Crystal record: NiIrGe (P4/nmm)

NiIrGe was derived from RuPdGe (P4/nmm; itself made from PdNiGe by substitution) by replacing Pd by Ir, then replacing Ru by Ni.

Method
VASP relaxed the cell in PBEsol, with PBE PAW potentials (Ni, Ge_d, Ir), a 500 eV cutoff, Gaussian smearing of 0.1 eV. A copy was also relaxed with the machine-learned potential SevenNet-l3i5.

Computing times, on virtual CPUs of a shared server
Method | k-points | One run
PBEsol (VASP) | 11×11×7 | 2.2 min on 1 CPU
SevenNet-l3i5 | n/a | under 1 s on 1 CPU
One run is the wall time to compute the 6-atom cell from scratch, at fixed geometry with those k-points, plus any analysis of its bands, orbitals and charges, which differs between methods.

The density of states is a broadened average over interpolated bands, and can be 20% or more from the value at the Fermi level itself. The properties listed below are for a state with no moment on Ni.

Properties
Property | Method and value
Formation energy (eV/atom) | PBEsol gives −0.186, SevenNet-l3i5 gives −0.275
Volume per atom (Å³) | PBEsol gives 13.05, SevenNet-l3i5 gives 13.48
Bulk modulus (GPa) | SevenNet-l3i5 gives 255
Density of states at E_F (states/eV per atom) | PBEsol gives 0.89

It has no band gap in PBEsol, and the states at the Fermi level are mainly Ni d and Ir d.

Stability
At 0 K, SevenNet-l3i5 finds no imaginary vibration in a supercell of 48 atoms.

Structure
The crystal is tetragonal (P4/nmm). Its primitive cell in extended XYZ format, in Å:
6
Lattice="3.5856 0 0 0 3.5856 0 0 0 6.0912" pbc="T T T"
Ge 1.793 0 1.566
Ge 0 1.793 4.526
Ni 1.793 1.793 0
Ni 0 0 0
Ir 1.793 0 3.977
Ir 0 1.793 2.114